In5GaN3PAs2 (Cm)

This crystal was modelled from In6N3PAs2 (P31m; itself made from InN by substitution) by replacing 16.7% of the In by Ga in an ordered pattern.

VASP relaxed the cell in r2SCAN, with PBE PAW potentials (N, P, Ga_d, As, In_d), a 520 eV cutoff, Gaussian smearing of 0.1 eV. A copy was also relaxed with PBEsol (VASP) and the machine-learned potential PET-OMAD-S.

Computing times, on virtual CPUs of a shared Intel Xeon server
Method | k-points | One run
r2SCAN (VASP) | 6×6×5 | 2.8 min on 12 CPUs
PBEsol (VASP) | 6×6×5 | 3.9 min on 4 CPUs
MS-B86bl (VASP) | 6×6×5 | 4.6 min on 6 CPUs
HSE06 (VASP) | 6×6×6 | 1.7 h on 16 CPUs
PET-OMAD-S | n/a | under 1 s on 1 CPU
One run is the wall time to compute the 12-atom cell from scratch, at fixed geometry with those k-points, plus any analysis of its bands, orbitals and charges, which differs between methods. HSE06 (VASP) takes its exact exchange from every second k-point along each axis.

The formation energy's elemental references include orthorhombic P. The density of states is a broadened average over interpolated bands, and can be 20% or more from the value at the Fermi level itself.

The crystal is monoclinic (Cm). Its primitive cell in extended XYZ format, in Å:
12
Lattice="6.65 0 -0.0113 -3.325 5.7644 0.0057 -0.011 0 6.3386" pbc="T T T"
N 4.45 0 0.892
N 1.095 1.907 0.744
N 4.42 3.858 0.738
P 6.505 0 3.924
As 0.069 3.965 3.952
As 3.394 1.799 3.946
Ga 4.486 0 2.839
In 0.002 3.854 0.246
In 1.078 1.879 2.92
In 6.63 0 0.156
In 4.403 3.885 2.914
In 3.327 1.911 0.241

Method | Formation energy (eV/atom) | Volume per atom (Å³) | Bulk modulus (GPa) | Density of states within 0.4 eV of E_F (states/eV per atom)
r2SCAN | −0.095 | 20.25 | n/a | 0.10
PBEsol | 0.020 | 20.04 | n/a | 0.13
PET-OMAD-S | 0.024 | 20.10 | 84 | n/a

It has no band gap in r2SCAN. It has none in HSE06 either.

At 0 K, PET-OMAD-S finds no imaginary vibration at the zone centre. Its r2SCAN energy of mixing from In6N3PAs2 and Ga6N3PAs2 in the P31m structure is −44 meV/atom.